Relaxed structures: Ag4Cu3In3

In Ag4Cu3In3 at 10 GPa, every In atom was replaced by Al or Sn. Each began in the structure of Ag4Cu3In3, and the atoms and the lattice relaxed at 10 GPa within its symmetry.

Ag4Cu3Al3 (Amm2), at 10 GPa, relaxed in PBEsol (VASP):
{"group": "Amm2", "cell": {"a": 4.375, "b": 2.721, "c": 22.92}, "sites": [["Ag", "2a", 0, 0, 0.2712], ["Ag", "2a", 0, 0, 0.6596], ["Ag", "2b", 0.5, 0, 0.3411], ["Ag", "2b", 0.5, 0, 0.7272], ["Al", "2a", 0, 0, 0.0629], ["Al", "2a", 0, 0, 0.8769], ["Al", "2b", 0.5, 0, 0.5297], ["Cu", "2a", 0, 0, 0.4696], ["Cu", "2b", 0.5, 0, 0.1217], ["Cu", "2b", 0.5, 0, 0.9401]]}

Ag4Cu3Sn3 (Amm2), at 10 GPa, relaxed in PBEsol (VASP):
{"group": "Amm2", "cell": {"a": 4.575, "b": 2.936, "c": 23.979}, "sites": [["Ag", "2a", 0, 0, 0.3305], ["Ag", "2a", 0, 0, 0.7328], ["Ag", "2b", 0.5, 0, 0.2684], ["Ag", "2b", 0.5, 0, 0.6664], ["Cu", "2a", 0, 0, 0.5355], ["Cu", "2b", 0.5, 0, 0.0699], ["Cu", "2b", 0.5, 0, 0.8626], ["Sn", "2a", 0, 0, 0.1284], ["Sn", "2a", 0, 0, 0.9272], ["Sn", "2b", 0.5, 0, 0.4783]]}
